NiCo4Ge2 (R-3m)

This crystal was modelled from FeCo4Ge2 (R-3m) by replacing Fe by Ni.

PBEsol: plane-wave DFT (VASP), gave the structure
HSE06: hybrid DFT (our DFT code), at the PBEsol geometry
PET-OMat-S: machine-learned potential, relaxed for itself
MS-B86bl: meta-GGA DFT (VASP), at the PBEsol geometry

Computing times, on virtual CPUs of a shared AMD EPYC server
Method | k-points | One run
PBEsol (VASP) | 11×11×11 | not given
MS-B86bl (VASP) | 11×11×11 | not given
r2SCAN (our DFT code) | 11×11×11 | 1.8 min on 1 CPU
HSE06 (our DFT code) | 9×9×9 | 2.7 min on 16 CPUs
PET-OMat-S | n/a | under 1 s on 1 CPU
PBEsol+DMFT (w2dynamics) | 12×12×12 | not given
One run is the wall time to compute the 7-atom cell from scratch, at fixed geometry with those k-points, plus any analysis of its bands, orbitals and charges, which differs between methods. DMFT's k-points and times are for primitive cells, which can have fewer atoms, and one run covers its bands and all the iterations of its loop.

HSE06 tends to make a metal's bands too wide and its moments too large, so a GGA is often nearer to measurement. MS-B86bl is a meta-GGA “made simple”, meant for molecules on metals. The density of states is a broadened average over interpolated bands, and can be 20% or more from the value at the Fermi level itself. The spins were started parallel, and another order may lie lower.

The crystal is trigonal, R-3m (No. 166, hexagonal axes), with a = 3.872 Å, c = 18.984 Å. Its sites are Ni 3a (0, 0, 0); Co 6c (0, 0, 0.1253), 6c (0, 0, 0.3749); Ge 6c (0, 0, 0.2473).

Formation energy (eV/atom): PBEsol gives −0.073, PET-OMat-S gives −0.020
Spin moment per atom (μB): PBEsol gives 0.27, HSE06 gives 0.85, MS-B86bl gives 0.36
Volume per atom (Å³): PBEsol gives 11.74, PET-OMat-S gives 12.23
Bulk modulus (GPa): PET-OMat-S gives 175
Density of states at E_F (states/eV per atom): PBEsol gives 1.06, HSE06 gives 0.46, MS-B86bl gives 0.56

It has no band gap in PBEsol, and the states at the Fermi level are mainly Co d. It has none in HSE06 either. Dynamical mean-field theory (PBEsol+DMFT in w2dynamics; U = 7.3 eV and J = 0.88 eV on Co d; U = 8.5 eV and J = 0.93 eV on Ni d) describes the paramagnet at 600 K. Such results depend on U and J. The paramagnet is a Fermi liquid. It has a mass enhancement of 1.7 and no large unscreened d moment.

At 0 K, r2SCAN in our DFT code finds no imaginary vibration at the zone centre.